Computed properties of CdHf5 (P-62m)

This crystal was built from ScHf5 (P-62m) by replacing Sc by Cd.

How was it computed?
r2SCAN: meta-GGA DFT (VASP), gave the structure
PBEsol: plane-wave DFT (VASP), relaxed for itself
SevenNet-0: machine-learned potential, relaxed for itself
LDA: plane-wave DFT (GPAW), at the r2SCAN geometry

Computing times, on virtual CPUs of a shared server
Method | k-points | One run
r2SCAN (VASP) | 8×8×8 | not given
r2SCAN (GPAW) | 8×8×8 | 3.1 min on 8 CPUs
PBEsol (VASP) | 8×8×8 | not given
LDA (GPAW) | 8×8×8 | 3.5 min on 2 CPUs
rSCAN (VASP) | 8×8×8 | not given
SevenNet-0 | n/a | under 1 s on 1 CPU
One run is the wall time to compute the 6-atom cell from scratch, at fixed geometry with those k-points, plus any analysis of its bands, orbitals and charges, which differs between methods.

The density of states is a broadened average over interpolated bands, and can be 20% or more from the value at the Fermi level itself.

What does the calculation predict?
Formation energy (eV/atom): r2SCAN gives 0.043, PBEsol gives 0.024, SevenNet-0 gives 0.017
Volume per atom (Å³): r2SCAN gives 21.83, PBEsol gives 21.15, SevenNet-0 gives 22.11
Bulk modulus (GPa): SevenNet-0 gives 95
Density of states at E_F (states/eV per atom): r2SCAN gives 0.68, PBEsol gives 0.78, LDA gives 0.80

It has no band gap in r2SCAN, and the states at the Fermi level are mainly Hf d.

What is known of its stability?
At 0 K, SevenNet-0 finds no imaginary vibration in a supercell of 48 atoms. In r2SCAN it is unstable against its elements.

Where are the atoms?
The crystal is hexagonal (P-62m). Its primitive cell in extended XYZ format, in Å:
6
Lattice="5.4551 0 0 -2.7276 4.7243 0 0 0 5.0826" pbc="T T T"
Cd 0 0 2.541
Hf 3.674 0 0
Hf -1.837 3.182 0
Hf 0.891 1.542 0
Hf 0 3.15 2.541
Hf 2.728 1.575 2.541